Relaxed structures: NaNbSeS

In NaNbSeS, every Nb atom was replaced by V or Ta. Each began in the structure of NaNbSeS, and the atoms and the lattice relaxed within its symmetry.

NaNbSeS (P-6m2), relaxed in LDA (VASP):
{"group": "P-6m2", "cell": {"a": 3.417, "c": 14.372}, "sites": [["Na", "2g", 0, 0, 0.2407], ["Nb", "1a", 0, 0, 0], ["Nb", "1b", 0, 0, 0.5], ["S", "2h", "1/3", "2/3", 0.1058], ["Se", "2i", "2/3", "1/3", 0.3849]]}

NaVSeS (P-6m2), held on the lattice of NaNbSeS, relaxed in LDA (VASP):
{"group": "P-6m2", "cell": {"a": 3.417, "c": 14.372}, "sites": [["Na", "2g", 0, 0, 0.2401], ["S", "2h", "1/3", "2/3", 0.0978], ["Se", "2i", "2/3", "1/3", 0.394], ["V", "1a", 0, 0, 0], ["V", "1b", 0, 0, 0.5]]}
